Computed properties of RhCu4Al3 (P3m1)

This crystal was modelled from AgCu4Al3 (P3m1; itself made from Cu by substitution) by replacing Ag by Rh.

The geometry is from r2SCAN (our DFT code, 500 eV cutoff) under symmetry constraints. Values from PBEsol (our DFT code) follow a separate relaxation.

Computing times, on virtual CPUs of a shared AMD EPYC server
Method | k-points | One run
r2SCAN (our DFT code) | 16×16×2 | 75 s on 1 CPU
PBEsol (our DFT code) | 16×16×2 | 44 s on 1 CPU
MS2 (GPAW) | 16×16×2 | not given
OFR2 (VASP) | 16×16×2 | not given
HSE06 (our DFT code) | 13×13×2 | 49 s on 6 CPUs
One run is the wall time to compute the 8-atom cell from scratch, at fixed geometry with those k-points, plus any analysis of its bands, orbitals and charges, which differs between methods.

The resistivity is only the part that phonons cause in a perfect, ordered crystal, by the Boltzmann equation with harmonic phonons and no thermal expansion. In tests, half of 74 compounds measured 1.1 to 2 times r2SCAN's value, or 1.2 to 2.1 times PBEsol's, in part from their defects. A quarter measured more, carbides often several times as much, and a few about a third less than was computed. The mean over directions is the inverse of the mean conductivity, and is near a polycrystal's value.

The crystal is trigonal (P3m1). Its primitive cell in POSCAR format:
RhCu4Al3
1.0
2.7329 0 0
-1.3664 2.3667 0
0 0 16.3494
Al Cu Rh
3 4 1
Direct
0.3333 0.6667 0.4902
0.6667 0.3333 0.631
0 0 0.8811
0.3333 0.6667 0.0027
0.6667 0.3333 0.1238
0.3333 0.6667 0.2424
0.3333 0.6667 0.756
0 0 0.3728

Property | Method and value
Formation energy (eV/atom) | r2SCAN gives −0.115, PBEsol gives −0.098
Volume per atom (Å³) | r2SCAN gives 13.22, PBEsol gives 13.13
Resistivity from phonons at 300 K (mean over directions), in μΩ cm | r2SCAN gives 11.9, PBEsol gives 12.4
Bulk modulus (GPa) | PBEsol gives 139

It has no band gap in r2SCAN. It has none in HSE06 either.

At 0 K, r2SCAN finds no imaginary vibration in a supercell of 400 atoms.